Computed properties of Ba2BN2I (R-3m)

This crystal was built from Ba2BN2Cl (R-3m) by replacing Cl by I.

Structure relaxed by r2SCAN in the program VASP. Also run on that structure: the hybrid HSE06 (Quantum ESPRESSO).

Computing times, on virtual CPUs of a shared AMD EPYC server
Method | k-points | One run
r2SCAN (VASP) | 7×7×7 | not given
LAK (VASP) | 7×7×7 | not given
HSE06 (Quantum ESPRESSO) | 4×4×4 | 25 min on 16 CPUs
Hartree-Fock (VASP) | 4×4×4 | not given
One run is the wall time to compute the 6-atom cell from scratch, at fixed geometry with those k-points, plus any analysis of its bands, orbitals and charges, which differs between methods.

Spin-orbit coupling is left out of the properties listed below, though the crystal holds I. The formation energy's elemental references include the I2 molecule. For the thermal conductivity, force constants were fitted to randomly displaced supercells, with k-meshes of their own, for the phonons' Boltzmann equation with three-phonon, four-phonon and isotope scattering. The crystal is perfect, ordered and at its 0 K volume, and conduction and scattering by electrons are left out. With r2SCAN or PBEsol, half of about 90 measured crystals came within a fifth and nine in ten within a factor of 2, not counting the softest and most anharmonic, for which no value is given. Where no program gave Born charges under r2SCAN, PBEsol's were used, which in eleven tests changed a value by up to 4%.

The crystal is trigonal (R-3m). Its primitive cell in extended XYZ format, in Å:
6
Lattice="2.2173 3.8404 0 -2.2173 3.8404 0 0 -2.5603 9.6024" pbc="T T T"
B 0 0 0
N 0 0 1.344
N 0 5.121 8.259
I 0 2.56 4.801
Ba 0 0 7.424
Ba 0 5.121 2.179

Property | Method and value
Band gap (eV) | r2SCAN gives 2.72, HSE06 gives 3.28
Formation energy (eV/atom) | r2SCAN gives −1.558
Volume per atom (Å³) | r2SCAN gives 27.26
Mean lattice thermal conductivity at 300 K (W/(m K)) | r2SCAN gives 2.80

In r2SCAN the gap is indirect; the valence edge is mainly N p. Hartree-Fock typically makes a semiconductor's gap 5.9 eV too wide. Hartree-Fock in the program VASP disagrees on the band gap, giving 9.48 eV.

At 0 K, r2SCAN finds no imaginary vibration at the zone centre, though the machine-learned potential PET-OMAD-S finds almost no stiffness against one strain.